Hexagonal TiRuAs from first principles

TiRuAs was modelled from TiRhAs (P-62m) by replacing Rh by Ru.

Method
r2SCAN: meta-GGA DFT (our DFT code), gave the structure
HSE06: hybrid DFT (our DFT code), relaxed for itself
PBEsol: plane-wave DFT (our DFT code), relaxed for itself
PET-OMat-S: machine-learned potential, relaxed for itself

Computing times, on virtual CPUs of a shared AMD EPYC server
Method | k-points | One run
r2SCAN (our DFT code) | 5×5×8 | 47 s on 1 CPU
r2SCAN (VASP) | 5×5×8 | not given
PBEsol (our DFT code) | 5×5×8 | 30 s on 1 CPU
MS-PBEl (VASP) | 5×5×8 | not given
TPSS (VASP) | 5×5×8 | not given
HSE06 (our DFT code) | 5×5×8 | 81 s on 4 CPUs
PET-OMat-S | n/a | under 1 s on 1 CPU
One run is the wall time to compute the 9-atom cell from scratch, at fixed geometry with those k-points, plus any analysis of its bands, orbitals and charges, which differs between methods.

A machine-learned potential finds that this structure, once disturbed, distorts and gains at least 27 meV per atom. HSE06 tends to make a metal's bands too wide and its moments too large, so a GGA is often nearer to measurement. The density of states is a broadened average over interpolated bands, and can be 20% or more from the value at the Fermi level itself.

Structure
data_TiRuAs
_symmetry_space_group_name_H-M 'P-62m'
_symmetry_Int_Tables_number 189
_cell_length_a 6.407
_cell_length_b 6.407
_cell_length_c 3.772
_cell_angle_alpha 90
_cell_angle_beta 90
_cell_angle_gamma 120
loop_
_atom_site_label
_atom_site_fract_x
_atom_site_fract_y
_atom_site_fract_z
Ti1 0 0.4186 0
As1 0 0 0
As2 0.3333 0.6667 0.5
Ru1 0 0.7507 0.5

Properties
Property | Method and value
Formation energy (eV/atom) | r2SCAN gives −0.786, HSE06 gives −0.900, PBEsol gives −0.752, PET-OMat-S gives −0.680
Volume per atom (Å³) | r2SCAN gives 14.90, HSE06 gives 14.65, PBEsol gives 14.64, PET-OMat-S gives 15.16
Bulk modulus (GPa) | PBEsol gives 213, PET-OMat-S gives 187
Density of states at E_F (states/eV per atom) | r2SCAN gives 0.73, HSE06 gives 0.47, PBEsol gives 0.76
Shear modulus (GPa) | PBEsol gives 90, PET-OMat-S gives 71
Debye temperature from elasticity (K) | PBEsol gives 443, PET-OMat-S gives 398

It has no band gap in r2SCAN, and the states at the Fermi level are mainly Ti d and Ru d. It has none in HSE06 either.

Stability
At 0 K, PBEsol finds it unstable, with imaginary vibration at the zone centre (down to 54i cm⁻¹).